Relaxed structures: La6IrCo

In La6IrCo, one Co atom in 4 was replaced by Ni, Ru or Pd. All runs used one cell of 32 atoms, in which the atoms and the lattice relaxed.

La6IrCo (R-3), relaxed in HSE06:
{"group": "R-3", "cell": {"a": 6.904, "c": 20.049}, "sites": [["Co", "3a", 0, 0, 0], ["Ir", "3b", 0, 0, 0.5], ["La", "18f", 0.0015, 0.3276, 0.0819]]}

Ni substituting for Co in La6IrCo (R-3), 1 in 4, relaxed in r2SCAN:
{"group": "R-3", "cell": {"a": 13.785, "c": 20.011}, "sites": [["Co", "9e", 0, 0.5, 0], ["Ir", "3b", 0, 0, 0.5], ["Ir", "9d", 0, 0.5, 0.5], ["La", "18f", 0.0001, 0.3324, 0.2548], ["La", "18f", 0.0008, 0.8329, 0.2528], ["La", "18f", 0.0026, 0.1668, 0.085], ["La", "18f", 0.0074, 0.1734, 0.4171], ["Ni", "3a", 0, 0, 0]]}

Ni substituting for Co in La6IrCo (R-3), 1 in 4, relaxed in PBEsol:
{"group": "R-3", "cell": {"a": 13.545, "c": 19.566}, "sites": [["Co", "9e", 0, 0.5, 0], ["Ir", "3b", 0, 0, 0.5], ["Ir", "9d", 0, 0.5, 0.5], ["La", "18f", 0.0001, 0.3315, 0.5871], ["La", "18f", 0.0029, 0.8358, 0.2524], ["La", "18f", 0.0034, 0.1721, 0.4162], ["La", "18f", 0.0039, 0.1686, 0.084], ["Ni", "3a", 0, 0, 0]]}

Ni substituting for Co in La6IrCo (R-3), 1 in 4, relaxed in HSE06:
{"group": "R-3", "cell": {"a": 13.832, "c": 20.06}, "sites": [["Co", "9e", 0, 0.5, 0], ["Ir", "3b", 0, 0, 0.5], ["Ir", "9d", 0, 0.5, 0.5], ["La", "18f", 0.0007, 0.167, 0.0844], ["La", "18f", 0.001, 0.336, 0.9202], ["La", "18f", 0.0018, 0.8325, 0.2518], ["La", "18f", 0.0064, 0.1716, 0.4164], ["Ni", "3a", 0, 0, 0]]}

Ru substituting for Co in La6IrCo (R-3), 1 in 4, relaxed in r2SCAN:
{"group": "R-3", "cell": {"a": 13.808, "c": 20.034}, "sites": [["Co", "9e", 0, 0.5, 0], ["Ir", "3b", 0, 0, 0.5], ["Ir", "9d", 0, 0.5, 0.5], ["La", "18f", 0.0002, 0.3317, 0.2533], ["La", "18f", 0.0014, 0.169, 0.7463], ["La", "18f", 0.0049, 0.1668, 0.0846], ["La", "18f", 0.0086, 0.1733, 0.4166], ["Ru", "3a", 0, 0, 0]]}

Ru substituting for Co in La6IrCo (R-3), 1 in 4, relaxed in PBEsol:
{"group": "R-3", "cell": {"a": 13.563, "c": 19.595}, "sites": [["Co", "9e", 0, 0.5, 0], ["Ir", "3b", 0, 0, 0.5], ["Ir", "9d", 0, 0.5, 0.5], ["La", "18f", 0.0008, 0.6687, 0.4141], ["La", "18f", 0.001, 0.8342, 0.2534], ["La", "18f", 0.0043, 0.172, 0.4159], ["La", "18f", 0.0062, 0.1691, 0.0839], ["Ru", "3a", 0, 0, 0]]}

Ru substituting for Co in La6IrCo (R-3), 1 in 4, relaxed in HSE06:
{"group": "R-3", "cell": {"a": 13.842, "c": 20.092}, "sites": [["Co", "9e", 0, 0.5, 0], ["Ir", "3b", 0, 0, 0.5], ["Ir", "9d", 0, 0.5, 0.5], ["La", "18f", 0.0003, 0.1694, 0.7471], ["La", "18f", 0.0011, 0.3313, 0.2521], ["La", "18f", 0.0031, 0.1661, 0.0838], ["La", "18f", 0.0074, 0.1716, 0.416], ["Ru", "3a", 0, 0, 0]]}

Pd substituting for Co in La6IrCo (R-3), 1 in 4, relaxed in r2SCAN:
{"group": "R-3", "cell": {"a": 13.785, "c": 20.097}, "sites": [["Co", "9e", 0, 0.5, 0], ["Ir", "3b", 0, 0, 0.5], ["Ir", "9d", 0, 0.5, 0.5], ["La", "18f", 0.0028, 0.3297, 0.9263], ["La", "18f", 0.0073, 0.1704, 0.7428], ["La", "18f", 0.01, 0.1719, 0.0926], ["La", "18f", 0.0177, 0.1815, 0.4209], ["Pd", "3a", 0, 0, 0]]}

Pd substituting for Co in La6IrCo (R-3), 1 in 4, relaxed in PBEsol:
{"group": "R-3", "cell": {"a": 13.559, "c": 19.67}, "sites": [["Co", "9e", 0, 0.5, 0], ["Ir", "3b", 0, 0, 0.5], ["Ir", "9d", 0, 0.5, 0.5], ["La", "18f", 0.0003, 0.3303, 0.925], ["La", "18f", 0.0023, 0.1668, 0.7443], ["La", "18f", 0.0099, 0.1734, 0.0908], ["La", "18f", 0.0102, 0.1776, 0.4195], ["Pd", "3a", 0, 0, 0]]}

Pd substituting for Co in La6IrCo (R-3), 1 in 4, relaxed in HSE06:
{"group": "R-3", "cell": {"a": 13.861, "c": 20.155}, "sites": [["Co", "9e", 0, 0.5, 0], ["Ir", "3b", 0, 0, 0.5], ["Ir", "9d", 0, 0.5, 0.5], ["La", "18f", 0.0009, 0.6687, 0.7436], ["La", "18f", 0.0018, 0.1692, 0.7464], ["La", "18f", 0.0045, 0.1716, 0.089], ["La", "18f", 0.0118, 0.1754, 0.4184], ["Pd", "3a", 0, 0, 0]]}
